Relaxed structures: VTiCN

A uniaxial stress strained VTiCN along [1-100]. Positive strain is tensile. The atoms and the rest of the lattice relaxed, so that the only stress is the imposed one.

VTiCN (R3m), -2% uniaxial strain along [1-100], relaxed in PBEsol (VASP):
{"group": "Cm", "cell": {"a": 4.999, "b": 2.959, "c": 5.141, "beta": 109.14}, "sites": [["C", "2a", 0.2476, 0, 0.7424], ["N", "2a", 0.2513, 0.5, 0.2548], ["Ti", "2a", 0.498, 0.5, 0.996], ["V", "2a", 0.0031, 0.5, 0.5068]]}

VTiCN (R3m), -1% uniaxial strain along [1-100], relaxed in PBEsol (VASP):
{"group": "Cm", "cell": {"a": 5.05, "b": 2.952, "c": 5.132, "beta": 109.27}, "sites": [["C", "2a", 0.2475, 0, 0.7424], ["N", "2a", 0.2515, 0.5, 0.2547], ["Ti", "2a", 0.4985, 0.5, 0.9962], ["V", "2a", 0.0025, 0.5, 0.5067]]}

VTiCN (R3m), +1% uniaxial strain along [1-100], relaxed in PBEsol (VASP):
{"group": "Cm", "cell": {"a": 5.152, "b": 2.94, "c": 5.118, "beta": 109.59}, "sites": [["C", "2a", 0.2526, 0.5, 0.2576], ["N", "2a", 0.2481, 0, 0.7454], ["Ti", "2a", 0.0004, 0, 0.0035], ["V", "2a", 0.4989, 0, 0.4935]]}

VTiCN (R3m), +2% uniaxial strain along [1-100], relaxed in PBEsol (VASP):
{"group": "Cm", "cell": {"a": 5.203, "b": 2.933, "c": 5.111, "beta": 109.74}, "sites": [["C", "2a", 0.2527, 0.5, 0.2576], ["N", "2a", 0.248, 0, 0.7454], ["Ti", "2a", 0, 0, 0.0034], ["V", "2a", 0.4993, 0, 0.4936]]}

VTiCN (R3m), +2% uniaxial strain along [1-100], other dimensions held, relaxed in PBEsol (VASP):
{"group": "Cm", "cell": {"a": 5.203, "b": 2.945, "c": 5.135, "beta": 109.74}, "sites": [["C", "2a", 0.2526, 0.5, 0.2576], ["N", "2a", 0.2481, 0, 0.7454], ["Ti", "2a", 0.0001, 0, 0.0037], ["V", "2a", 0.4992, 0, 0.4933]]}
